Computed properties of Hg2PF (R3m)

This crystal was derived from Hg2NF (R3m; itself made from HgS by substitution) by replacing N by P.

How was it computed?
PBE: plane-wave DFT (VASP), gave the structure
PET-MAD-S 1.6: machine-learned potential, relaxed for itself

Computing times, on virtual CPUs of a shared server
Method | k-points | One run
PBE (VASP) | 12×12×12 | 2.9 min on 2 CPUs
PET-MAD-S 1.6 | n/a | under 1 s on 1 CPU
One run is the wall time to compute the 4-atom cell from scratch, at fixed geometry with those k-points, plus any analysis of its bands, orbitals and charges, which differs between methods.

A machine-learned potential finds that this structure, once disturbed, distorts and gains at least 108 meV per atom. The density of states is a broadened average over interpolated bands, and can be 20% or more from the value at the Fermi level itself. The formation energy's elemental references include orthorhombic P. The Fermi velocity is from interpolated bands, which at times puts it 10 to 20% too low.

Where are the atoms?
Trigonal, R3m (No. 160, hexagonal axes), with a = 4.294 Å, c = 18.738 Å
P 3a (0, 0, 0.6357)
F 3a (0, 0, 0.1239)
Hg 3a (0, 0, 0.9862), 3a (0, 0, 0.5043)

What does the calculation predict?
Formation energy (eV/atom): PBE gives −0.386, PET-MAD-S 1.6 gives −0.434
Volume per atom (Å³): PBE gives 24.93, PET-MAD-S 1.6 gives 23.40
Bulk modulus (GPa): PET-MAD-S 1.6 gives 40
Density of states at E_F (states/eV per atom): PBE gives 0.22
Mean Fermi velocity (10⁵ m/s): PBE gives 4.8

It has no band gap in PBE. Local-orbital LDA in the program SIESTA has no result, as its relaxation didn't settle in 14 steps.

What is known of its stability?
At 0 K, PET-MAD-S 1.6 finds it unstable, with imaginary vibration in a supercell of 32 atoms (down to 68i cm⁻¹).